Crystal record: TaPtNiCu (I-4m2)

The starting structure is a calculated one from the Alexandria database (agm005181604).

We optimised the atoms and lattice with plane-wave r2SCAN in VASP, keeping the symmetry. For comparison we relaxed it with the machine-learned potential SevenNet-0.

Computing times, on virtual CPUs of a shared Intel Xeon server
Method | k-points | One run
r2SCAN (VASP) | 13×13×13 | not given
r2SCAN (GPAW) | 13×13×13 | 4.7 min on 8 CPUs
SevenNet-0 | n/a | under 1 s on 1 CPU
One run is the wall time to compute the 4-atom cell from scratch, at fixed geometry with those k-points, plus any analysis of its bands, orbitals and charges, which differs between methods.

The properties listed below are for a state with no moment on Ni. The Fermi velocity is from interpolated bands, which at times puts it 10 to 20% too low. The density of states is a broadened average over interpolated bands, and can be 20% or more from the value at the Fermi level itself.

The crystal is tetragonal (I-4m2). Its primitive cell in extended XYZ format, in Å:
4
Lattice="-1.8995 1.8995 3.7864 1.8995 -1.8995 3.7864 1.8995 1.8995 -3.7864" pbc="T T T"
Ni 1.9 0 1.893
Cu 0 0 3.786
Ta 0 0 0
Pt 0 1.9 1.893

Property | Method and value
Formation energy (eV/atom) | r2SCAN gives −0.419, SevenNet-0 gives −0.372
Volume per atom (Å³) | r2SCAN gives 13.66, SevenNet-0 gives 13.95
Bulk modulus (GPa) | SevenNet-0 gives 190
Density of states at E_F (states/eV per atom) | r2SCAN gives 0.64
Mean Fermi velocity (10⁵ m/s) | r2SCAN gives 1.8

It has no band gap in r2SCAN, and the states at the Fermi level are mainly Ta d and Ni d.

At 0 K, SevenNet-0 finds no imaginary vibration in a supercell of 32 atoms.